Computed properties of Ag2CdGeSe4 (P1)

This crystal was derived from Ag2CdGeSe4 (I-4; itself made from CuGaSe2 by substitution) by rearranging the Ag and Cd atoms into a pattern of space group P1.

PBEsol: plane-wave DFT (GPAW), gave the structure
PBEsol0: hybrid DFT (VASP), at the PBEsol geometry
PET-OMat-S: machine-learned potential, relaxed for itself

Computing times, on virtual CPUs of a shared server
Method | k-points | One run
PBEsol (GPAW) | 4×4×3 | 2.9 min on 8 CPUs
PBEsol0 (VASP) | 2×2×2 | not given
PET-OMat-S | n/a | under 1 s on 1 CPU
One run is the wall time to compute the 16-atom cell from scratch, at fixed geometry with those k-points, plus any analysis of its bands, orbitals and charges, which differs between methods.

The crystal is triclinic (P1). Its primitive cell in extended XYZ format, in Å:
16
Lattice="-2.9644 2.9601 -5.88 2.9552 -2.9529 -5.8715 -5.9241 -5.9174 -0.001" pbc="T T T"
Ge -2.998 -5.876 -8.744
Ge 0.017 -2.985 -3.008
Se -4.562 -4.383 -1.56
Se -1.605 -1.331 -7.383
Se -1.46 -4.345 -4.322
Se -7.242 -4.309 -4.362
Se 1.355 -1.573 -4.346
Se -4.511 -1.605 -4.35
Se -4.374 -4.513 -7.397
Se -1.339 -1.575 -1.537
Ag -5.95 -3.019 -8.816
Ag -5.932 -5.892 -11.694
Ag -2.94 -2.983 -5.93
Ag -5.889 -5.927 -5.883
Cd 0.006 -2.882 -8.806
Cd -0.049 -5.912 -5.875

Property | Method and value
Band gap (eV) | PBEsol gives 0.02, PBEsol0 gives 1.29
Formation energy (eV/atom) | PBEsol gives −0.252, PET-OMat-S gives −0.307
Volume per atom (Å³) | PBEsol gives 25.73, PET-OMat-S gives 27.38
Bulk modulus (GPa) | PET-OMat-S gives 46

The PBEsol gap is so narrow that the bands may be crossed or inverted.

At 0 K, PET-OMat-S finds no imaginary vibration at the zone centre. In PBEsol another ordering, of space group C2, lies 9 meV/atom lower.